Relaxed structures: WRuIr2O8

One point defect at a time was put into WRuIr2O8: O vacancy (next to 2 Ir and 1 Ru); Ru-on-Ir antisite (site 1 of 2); Ir vacancy (site 2 of 2). The perfect cell has 24 atoms. Its lattice was held, and the atoms relaxed.

A neutral O vacancy (next to 2 Ir and 1 Ru) in WRuIr2O8 (Pmmm), 24-atom cell, relaxed in PBE (VASP):
23
Lattice="6.2529 0 0 0 -6.562 0 -3.1264 0 -6.4822" pbc="T T T"
O -1.578 -5.302 -6.462
O 1.578 -5.302 -6.462
Ir -1.567 -3.281 -6.463
Ir 1.567 -3.281 -6.463
O -1.578 -1.26 -6.462
O 1.578 -1.26 -6.462
Ru 0 0 -6.459
O 0 -3.281 -5.164
O 3.126 -3.281 -5.171
O 0 0 -4.502
O 1.576 -4.558 -3.252
O 4.677 -4.558 -3.252
O 1.576 -2.004 -3.252
O 4.677 -2.004 -3.252
Ir 1.66 0 -3.274
Ir 4.593 0 -3.274
W 0 -3.281 -3.229
W 3.126 -3.281 -3.226
O 0 0 -1.991
O 3.126 0 -1.969
O 0 -3.281 -1.294
O 3.126 -3.281 -1.289
Ru 0 0 -0.096

A neutral Ru-on-Ir antisite (site 1 of 2) in WRuIr2O8 (Pmmm), 24-atom cell, relaxed in PBE (VASP):
{"group": "Cmmm", "cell": {"a": 6.253, "b": 12.964, "c": 6.562}, "sites": [["Ir", "2a", 0, 0, 0], ["Ir", "4j", 0, 0.2507, 0.5], ["O", "4k", 0, 0, 0.2992], ["O", "4l", 0, 0.5, 0.3127], ["O", "8n", 0, 0.2501, 0.193], ["O", "8p", 0.2473, 0.4027, 0], ["O", "8q", 0.248, 0.1495, 0.5], ["Ru", "2b", 0, 0.5, 0], ["Ru", "4e", 0.25, 0.25, 0], ["W", "4h", 0.2407, 0, 0.5]]}

A neutral Ir vacancy (site 2 of 2) in WRuIr2O8 (Pmmm), 24-atom cell, relaxed in PBE (VASP):
{"group": "Cmmm", "cell": {"a": 6.253, "b": 12.964, "c": 6.562}, "sites": [["Ir", "2c", 0, 0.5, 0.5], ["Ir", "4i", 0, 0.2486, 0], ["O", "4k", 0, 0, 0.1724], ["O", "4l", 0, 0.5, 0.1982], ["O", "8n", 0, 0.2414, 0.3042], ["O", "8p", 0.2481, 0.3468, 0], ["O", "8q", 0.2176, 0.392, 0.5], ["Ru", "4g", 0.2453, 0, 0], ["W", "4f", 0.25, 0.25, 0.5]]}
